Crystal record: Ni2TeSe2O8 (C2/c)

The starting structure is that of Zn2Te3O8 (C2/c), with Zn replaced by Ni, and the Te on one of its sites replaced by Se.

Method
VASP relaxed the atoms and the lattice in PBE+U, with PBE PAW potentials (O, Ni_pv, Se, Te), a 520 eV cutoff, Gaussian smearing of 0.05 eV, U = 6.2 eV on Ni d and 5×5×2 k-points along the computed cell's own vectors. r2SCAN was run once at that geometry, with no U, from the same starting spins. The spins are collinear and spin–orbit coupling is left out, so no moment has an orbital part. An atom's moment is the part within a sphere round it, so the atoms' moments needn't add up to the cell's. In a test, such moments on V to Ni lay typically 0.2 to 0.4 μB from measured ordered moments. In a test, a search of spin orders like the one below ended with antiparallel spins for three in four known antiferromagnets, and with parallel ones for seven in eight ferromagnets.

Computing times, on virtual CPUs of a shared server
Method | k-points | Work | Runs | Total CPU time
PBE+U (VASP) | 5×5×2 | 1 cell of 26 atoms, relaxed | 6 | 4.5 h
r2SCAN (VASP) | 5×5×2 | 1 cell of 26 atoms, fixed geometry | 1 | 90 min
A total includes any relaxation, mostly from another method's geometry, and further runs for band edges, spin states, other properties or references, whose cells and meshes can differ.

The PBE+U formation energy is against the pure elements, each relaxed by the same method but with no U on Ni. It includes the fitted corrections of Wang et al. (2021) that the Materials Project uses: −0.687 eV for each O and −2.541 eV for each Ni. In a test on known compounds, such values lay typically 0.05 eV per atom from measured enthalpies, and over 0.18 in one case of ten. It doesn't show whether the crystal is stable against other compounds.

Results
Net spin moment of the 26-atom cell: PBE+U gives 0.00 μB, r2SCAN gives 0.00 μB
Formation energy: PBE+U gives −1.335 eV/atom
Volume: PBE+U gives 14.69 Å³ per atom

In PBE+U the state given has antiparallel spins that cancel, and a gap at the computed k-points. Its spins started with sizes of 3 μB on Ni. The crystal was first relaxed from a start with parallel spins, and two other patterns of signs were then tried at that geometry. The lower lay 4 meV per atom of Ni below the first state, so it was relaxed in its turn and is the one given. The first had parallel spins, with a net moment of 8.00 μB for this cell. So small a difference leaves the true order open. The relaxation kept the symmetry of the atoms and their starting spins. Any distortions of under 0.02 Å were then averaged out.

Structure
The crystal is monoclinic (C2/c). Its 26-atom cell in extended XYZ format, in Å:
26
Lattice="6.3384 -2.637 -0.0205 6.3384 2.637 -0.0205 -2.0109 0 11.4342" pbc="T T T"
O 7.37 0.024 10.997
O 2.291 0.024 6.113
O 3.296 -0.024 0.396
O 8.375 -0.024 5.28
O 2.144 1 9.227
O 7.516 1 7.883
O 8.521 -1 2.166
O 3.15 -1 3.51
O 3.136 -1.818 9.914
O 6.524 -1.818 7.197
O 11.346 0.3 1.633
O 0.325 0.3 4.044
O -0.681 -0.3 9.761
O 10.341 -0.3 7.35
O 4.142 1.818 4.196
O 7.53 1.818 1.48
Ni 9.408 0.813 1.582
Ni 2.263 0.813 4.094
Ni 1.258 -0.813 9.811
Ni 8.403 -0.813 7.299
Se 9.921 0.725 4.91
Se 1.751 0.725 0.766
Se 0.745 -0.725 6.483
Se 8.915 -0.725 10.627
Te 4.83 -1.739 8.555
Te 5.836 1.739 2.838

Spin moments in μB, in the same order of atoms:
PBE+U: 0.01 −0.01 −0.01 0.01 0.00 0.00 0.00 0.00 −0.02 0.02 0.03 −0.03 −0.03 0.03 −0.02 0.02 1.80 −1.80 −1.80 1.80 0.00 0.00 0.00 0.00 0.00 0.00
r2SCAN: 0.02 −0.02 −0.02 0.02 0.00 0.00 0.00 0.00 −0.03 0.03 0.05 −0.05 −0.05 0.05 −0.03 0.03 1.69 −1.69 −1.69 1.69 0.00 0.00 0.00 0.00 0.00 0.00